LaRh4Hg (F-43m)

This crystal was modelled from LaPd4Zn (Cmmm; itself a constructed crystal) by relaxing it anew from a structure of space group F-43m, then replacing Zn by Hg, then replacing Pd by Rh.

We optimised the atoms and lattice with plane-wave r2SCAN in VASP, keeping the symmetry. We then ran PBEsol+SOC (VASP) on the result. For comparison we relaxed it with PBEsol (Quantum ESPRESSO) and the machine-learned potential MACE-MPA-0.

Computing times, on virtual CPUs of a shared Intel Xeon server
Method | k-points | One run
r2SCAN (VASP) | 8×8×8 | not given
r2SCAN (GPAW) | 8×8×8 | 76 s on 6 CPUs
PBEsol (Quantum ESPRESSO) | 8×8×8 | not given
PBEsol+SOC (VASP) | 8×8×8 | not given
revTPSS (VASP) | 8×8×8 | not given
MACE-MPA-0 | n/a | under 1 s on 1 CPU
PBEsol+DMFT (w2dynamics) | 14×14×14 | not given
One run is the wall time to compute the 6-atom cell from scratch, at fixed geometry with those k-points, plus any analysis of its bands, orbitals and charges, which differs between methods. DMFT's k-points and times are for primitive cells, which can have fewer atoms, and one run covers its bands and all the iterations of its loop.

The density of states is a broadened average over interpolated bands, and can be 20% or more from the value at the Fermi level itself.

Property | Method and value
Formation energy (eV/atom) | r2SCAN gives −0.309, PBEsol gives −0.262, MACE-MPA-0 gives −0.311
Volume per atom (Å³) | r2SCAN gives 17.89, PBEsol gives 17.42, MACE-MPA-0 gives 18.57
Bulk modulus (GPa) | MACE-MPA-0 gives 128
Density of states within 0.4 eV of E_F (states/eV per atom) | r2SCAN gives 1.22, PBEsol gives 1.29, PBEsol+SOC gives 1.33

It has no band gap in r2SCAN, and the states at the Fermi level are mainly Rh d. The hybrid HSE06 in the program VASP has no result, as it failed a test of convergence. Dynamical mean-field theory (PBEsol+DMFT in w2dynamics; U = 4.5 eV and J = 0.67 eV on Rh d; no 4f states) describes the paramagnet at 600 K. Such results depend on U and J. The paramagnet is a Fermi liquid. It has a mass enhancement of 1.3 and no large unscreened d moment.

At 0 K, MACE-MPA-0 finds no imaginary vibration in a supercell of 48 atoms.

The crystal is cubic (F-43m). Its primitive cell in fractional coordinates:
a, b, c = 5.335, 5.335, 5.335 Å; α, β, γ = 60°, 60°, 60°
Hg 0.75 0.75 0.75
Rh 0.3758 0.8727 0.3758
Rh 0.3758 0.3758 0.8727
Rh 0.3758 0.3758 0.3758
Rh 0.8727 0.3758 0.3758
La 0 0 0